Relaxed structures: Bi2Sb2S3Se3

In Bi2Sb2S3Se3, one Se atom in 9 (site 1 of 3) was replaced by Cl or As. All runs used one cell of 30 atoms, in which the atoms and the lattice relaxed.

Cl substituting for Se (site 1 of 3) in Bi2Sb2S3Se3 (Cm), 1 in 9, relaxed in PBE+D3(BJ) (GPAW):
30
Lattice="-0.0413 7.0458 0.0112 6.0399 3.4871 0.0225 -2.0657 -1.1926 -18.3598" pbc="T T T"
Se -0.063 2.312 -18.31
Se 1.929 5.835 -18.299
Sb 0.023 0.013 -16.441
Sb 1.887 3.53 -16.444
Sb 3.959 6.915 -16.432
S 1.855 1.071 -15.121
S 0.041 4.59 -15.123
S 3.954 4.786 -15.111
Se -0.049 2.326 -12.587
Se 3.992 2.305 -12.611
Se 1.948 5.84 -12.576
Bi -0.032 -0.018 -10.985
Bi 1.971 3.492 -10.976
Bi 3.968 7.007 -10.964
Se 1.985 1.146 -9.011
Se -0.049 4.678 -9.009
Se 3.986 4.664 -8.998
Sb -0.026 2.343 -7.175
Sb 4.015 2.318 -7.16
Sb 1.975 5.852 -7.164
S -0.021 -0.012 -5.837
S 1.984 3.501 -5.838
S 3.983 7.014 -5.827
S 2.027 1.17 -3.367
S -0.036 4.658 -3.375
S 3.975 4.685 -3.364
Bi 3.976 2.295 -1.974
Bi -0.029 2.395 -1.981
Bi 2.018 5.823 -1.97
Cl 0.001 0.001 -0.108

As substituting for Se (site 1 of 3) in Bi2Sb2S3Se3 (Cm), 1 in 9, relaxed in PBE+D3(BJ) (GPAW):
30
Lattice="-0.0079 6.9541 -0.0071 6.0106 3.4702 -0.0143 -1.9707 -1.1378 -18.3248" pbc="T T T"
Se 0.035 2.334 -18.304
Se 2.031 5.817 -18.311
As 4.036 2.33 -18.249
Sb -0.064 -0.037 -16.477
Sb 2.146 3.442 -16.494
Sb 4.046 7.092 -16.501
S 2.125 1.227 -15.096
S 4.051 4.545 -15.085
S -0.057 4.72 -15.078
Se 0.007 2.321 -12.671
Se 4.01 2.315 -12.661
Se 2.006 5.8 -12.678
Bi 0.009 0.005 -11.019
Bi 2.011 3.483 -11.031
Bi 4.014 6.954 -11.038
Se 2.017 1.165 -9.023
Se 4.023 4.634 -9.03
Se 0.006 4.65 -9.023
Sb 0.017 2.33 -7.162
Sb 4.024 2.323 -7.174
Sb 2.018 5.804 -7.169
S 0.022 0.013 -5.803
S 2.022 3.482 -5.806
S 4.018 6.965 -5.813
S 1.986 1.147 -3.387
S -0.006 4.641 -3.393
S 4.008 4.628 -3.4
Bi -0.002 2.308 -1.921
Bi 4.021 2.322 -1.928
Bi 1.99 5.798 -1.928
